Relaxed structures: MgVN2

Films of MgVN2 with (11-20) faces were cut to different thicknesses. Each has the bulk's composition, and bare surfaces. Indices refer to the conventional cell of the ordered crystal (R-3m). On the cubic axes of the simpler crystal in which Mg and V aren't told apart, (11-20) is of the type {110}. The in-plane lattice was held at the bulk's, and all atoms relaxed.

MgVN2 (R-3m), spin-polarized, relaxed in r2SCAN:
{"group": "R-3m", "cell": {"a": 2.928, "c": 14.894}, "sites": [["Mg", "3a", 0, 0, 0], ["N", "6c", 0, 0, 0.2431], ["V", "3b", 0, 0, 0.5]]}

MgVN2 (R-3m), spin-polarized, relaxed in PBEsol:
{"group": "R-3m", "cell": {"a": 2.887, "c": 14.971}, "sites": [["Mg", "3a", 0, 0, 0], ["N", "6c", 0, 0, 0.2435], ["V", "3b", 0, 0, 0.5]]}

The (11-20) surface of MgVN2 (R-3m), 4.3 Å film, spin-polarized, relaxed in r2SCAN:
12
Lattice="5.2445 -0.0303 0 -1.6068 4.81 0 0 0 15.8873" pbc="T T F"
N 1.171 1.114 6.462
Mg -0.803 2.405 6.454
N 2.467 3.666 6.462
V 2.622 -0.015 6.78
Mg 0 0 7.944
N 3.529 1.258 7.944
V 1.819 2.39 7.944
N 0.109 3.521 7.944
V 2.622 -0.015 9.108
N 1.171 1.114 9.425
Mg -0.803 2.405 9.433
N 2.467 3.666 9.425

The (11-20) surface of MgVN2 (R-3m), 4.3 Å film, spin-polarized, relaxed in PBEsol:
12
Lattice="5.2613 0 0 -1.5845 4.7433 0 0 0 15.8873" pbc="T T F"
Mg -0.792 2.372 6.443
N 1.171 1.127 6.468
N 2.506 3.617 6.468
V 2.631 0 6.783
Mg 0 0 7.944
N 3.526 1.272 7.944
V 1.838 2.372 7.944
N 0.15 3.471 7.944
V 2.631 0 9.104
N 1.171 1.127 9.419
Mg -0.792 2.372 9.445
N 2.506 3.617 9.419

The (11-20) surface of MgVN2 (R-3m), 5.8 Å film, spin-polarized, relaxed in r2SCAN:
16
Lattice="5.2445 -0.0303 0 -1.6068 4.81 0 0 0 17.331" pbc="T T F"
N 1.081 1.129 6.411
Mg -0.803 2.405 6.395
N 2.557 3.651 6.411
V 2.622 -0.015 6.802
V 1.819 2.39 7.551
Mg 0 0 7.879
N 3.449 1.207 7.867
N 0.189 3.572 7.867
N 0.992 1.167 9.464
Mg -0.803 2.405 9.452
N 2.645 3.612 9.464
V 2.622 -0.015 9.78
V 1.819 2.39 10.529
Mg 0 0 10.935
N 3.36 1.246 10.92
N 0.277 3.534 10.92

The (11-20) surface of MgVN2 (R-3m), 5.8 Å film, spin-polarized, relaxed in PBEsol:
16
Lattice="5.2613 0 0 -1.5845 4.7433 0 0 0 17.331" pbc="T T F"
Mg -0.792 2.372 6.404
N 1.12 1.131 6.455
N 2.557 3.612 6.455
V 2.631 0 6.83
V 1.838 2.372 7.651
Mg 0 0 7.884
N 3.469 1.219 7.892
N 0.208 3.525 7.892
N 1 1.153 9.439
Mg -0.792 2.372 9.447
N 2.677 3.59 9.439
V 2.631 0 9.68
V 1.838 2.372 10.501
Mg 0 0 10.927
N 3.349 1.241 10.876
N 0.328 3.503 10.876

The (11-20) surface of MgVN2 (R-3m), 7.2 Å film, spin-polarized, relaxed in r2SCAN:
20
Lattice="5.2445 -0.0303 0 -1.6068 4.81 0 0 0 18.7746" pbc="T T F"
N 1.172 1.102 6.434
Mg -0.803 2.405 6.423
N 2.466 3.678 6.434
V 2.622 -0.015 6.817
Mg 0 0 7.87
N 3.501 1.199 7.9
V 1.819 2.39 7.855
N 0.137 3.581 7.9
V 2.622 -0.015 9.387
N 1.035 1.217 9.387
Mg -0.803 2.405 9.387
N 2.602 3.563 9.387
Mg 0 0 10.905
N 3.501 1.199 10.875
V 1.819 2.39 10.92
N 0.137 3.581 10.875
V 2.622 -0.015 11.958
N 1.172 1.102 12.34
N 2.466 3.678 12.34
Mg -0.803 2.405 12.352

The (11-20) surface of MgVN2 (R-3m), 7.2 Å film, spin-polarized, relaxed in PBEsol:
20
Lattice="5.2613 0 0 -1.5845 4.7433 0 0 0 18.7746" pbc="T T F"
Mg -0.792 2.372 6.431
N 1.176 1.12 6.468
N 2.501 3.623 6.468
V 2.631 0 6.842
Mg 0 0 7.883
N 3.511 1.215 7.916
V 1.838 2.372 7.9
N 0.166 3.529 7.916
V 2.631 0 9.387
N 1.021 1.225 9.387
Mg -0.792 2.372 9.387
N 2.656 3.519 9.387
Mg 0 0 10.892
N 3.511 1.215 10.859
V 1.838 2.372 10.874
N 0.166 3.529 10.859
V 2.631 0 11.933
N 1.176 1.12 12.307
Mg -0.792 2.372 12.343
N 2.501 3.623 12.307

The (11-20) surface of MgVN2 (R-3m), 8.7 Å film, spin-polarized, relaxed in r2SCAN:
24
Lattice="5.2445 -0.0303 0 -1.6068 4.81 0 0 0 20.2183" pbc="T T F"
Mg -0.803 2.405 6.345
N 1.095 1.123 6.383
N 2.543 3.657 6.383
V 2.622 -0.015 6.749
V 1.819 2.39 7.572
Mg 0 0 7.841
N 3.456 1.193 7.826
N 0.182 3.587 7.826
Mg -0.803 2.405 9.342
N 1 1.211 9.385
N 2.637 3.569 9.385
V 2.622 -0.015 9.63
V 1.819 2.39 10.588
N 3.441 1.164 10.833
N 0.197 3.616 10.833
Mg 0 0 10.877
N 0.985 1.182 12.392
Mg -0.803 2.405 12.378
N 2.653 3.598 12.392
V 2.622 -0.015 12.646
V 1.819 2.39 13.47
N 3.346 1.252 13.835
N 0.292 3.528 13.835
Mg 0 0 13.873

The (11-20) surface of MgVN2 (R-3m), 8.7 Å film, spin-polarized, relaxed in PBEsol:
24
Lattice="5.2613 0 0 -1.5845 4.7433 0 0 0 20.2183" pbc="T T F"
N 1.165 1.112 6.442
Mg -0.792 2.372 6.394
N 2.511 3.631 6.442
V 2.631 0 6.825
V 1.838 2.372 7.784
Mg 0 0 7.867
N 3.49 1.21 7.888
N 0.187 3.533 7.888
N 1.003 1.218 9.371
Mg -0.792 2.372 9.386
N 2.674 3.525 9.371
V 2.631 0 9.562
V 1.838 2.372 10.656
Mg 0 0 10.832
N 3.466 1.153 10.847
N 0.211 3.59 10.847
N 0.979 1.161 12.331
N 2.698 3.582 12.331
V 2.631 0 12.434
Mg -0.792 2.372 12.351
V 1.838 2.372 13.393
Mg 0 0 13.825
N 3.304 1.26 13.776
N 0.373 3.484 13.776
